Computed properties of NaCa2Sb3O10 (P4/mmm)

NaCa2Sb3O10 was modelled from RbCa2Nb3O10 (P4/mmm) by replacing Rb by Na, then replacing Nb by Sb.

PBE: plane-wave DFT, gave the structure
MACE-MPA-0: machine-learned potential, relaxed for itself
r2SCAN: meta-GGA DFT, relaxed for itself

Computing times, on virtual CPUs of a shared Intel Xeon (Granite Rapids) server
Method | k-points | One run
PBE | 8×8×2 | 22 s on 1 CPU
r2SCAN | 8×8×2 | 36 s on 1 CPU
MACE-MPA-0 | n/a | under 1 s on 1 CPU
One run is the wall time to compute the 16-atom cell from scratch, at fixed geometry with those k-points, plus any analysis of its bands, orbitals and charges, which differs between methods.

A machine-learned potential finds that this structure, once disturbed, distorts and gains at least 66 meV per atom. The density of states is a broadened average over interpolated bands, and can be 20% or more from the value at the Fermi level itself. The orbitals' densities at the program's own Fermi level add up to more than the PBE density of states. Two such values in three are over 10% too low, and some by half.

The crystal is tetragonal (P4/mmm). Its primitive cell in POSCAR format:
NaCa2Sb3O10
1.0
3.9066 0 0
0 3.9066 0
0 0 15.0775
O Ca Na Sb
10 2 1 3
Direct
0 0 0.5902
0 0 0.4098
0.5 0 0.7519
0 0.5 0.7519
0.5 0 0.2481
0 0.5 0.2481
0 0.5 0
0.5 0 0
0 0 0.1301
0 0 0.8699
0.5 0.5 0.8519
0.5 0.5 0.1481
0.5 0.5 0.5
0 0 0
0 0 0.2863
0 0 0.7137

Property | PBE | MACE-MPA-0 | r2SCAN
Band gap (eV) | 0.00 | n/a | 0.74
Formation energy (eV/atom) | −1.701 | n/a | −1.931
Volume per atom (Å³) | 14.38 | 14.49 | 13.81
Density of states within 0.4 eV of E_F (states/eV per atom) | 0.04 | n/a | n/a

It has no band gap in PBE, and the states at the Fermi level are mainly O p and Sb s.

At 0 K, PBE finds it unstable against strain.